Ti4VCrC4 (C2/m)

The starting structure is that of Ta2VC2 (R-3m), with Ta replaced by Ti and half of the V replaced by Cr in one ordered arrangement.

Method
The geometry is from LDA (420 eV cutoff) under symmetry constraints. Values from the machine-learned potential SevenNet-0 follow a separate relaxation.

Computing times, on virtual CPUs of a shared Intel Xeon (Granite Rapids) server
Method | k-points | One run
LDA | 10×6×4 | 1.7 min on 1 CPU
r2SCAN | 10×6×4 | 3.1 min on 1 CPU
SevenNet-0 | n/a | under 1 s on 1 CPU
One run is the wall time to compute the 10-atom cell from scratch, at fixed geometry with those k-points, plus any analysis of its bands, orbitals and charges, which differs between methods.

The density of states is a broadened average over interpolated bands, and can be 20% or more from the value at the Fermi level itself. LDA: This metal's shear constants change too much with the k-mesh or smearing to give. The properties listed below are for a state with no moment on Cr. The formation energy's elemental references include diamond-cubic C.

Structure
The crystal is monoclinic (C2/m). Its primitive cell in extended XYZ format, in Å:
10
Lattice="-2.9656 -0.0007 -0.002 0.0013 -5.1261 -0.0175 1.4779 0.8769 6.9931" pbc="T T T"
C -1.483 -0.865 1.161
C -1.487 -0.838 5.834
C 0 -3.412 1.139
C -0.003 -3.385 5.813
Ti -0.003 0.022 4.737
Ti -0.001 -1.718 2.261
Ti -1.485 -2.532 4.713
Ti -1.483 -4.272 2.236
V 0 0 0
Cr -1.482 -2.563 -0.01

Properties
Property | LDA | SevenNet-0
Formation energy (eV/atom) | −0.603 | −0.577
Volume per atom (Å³) | 10.62 | 11.33
Bulk modulus (GPa) | n/a | 115
Density of states at E_F (states/eV per atom) | 0.57 | n/a
Highest phonon at Γ (cm⁻¹) | 752 | 672

It has no band gap in LDA, and the states at the Fermi level are mainly Ti d.

Stability
At 0 K, SevenNet-0 finds it unstable, with imaginary vibration at the zone centre (down to 44i cm⁻¹).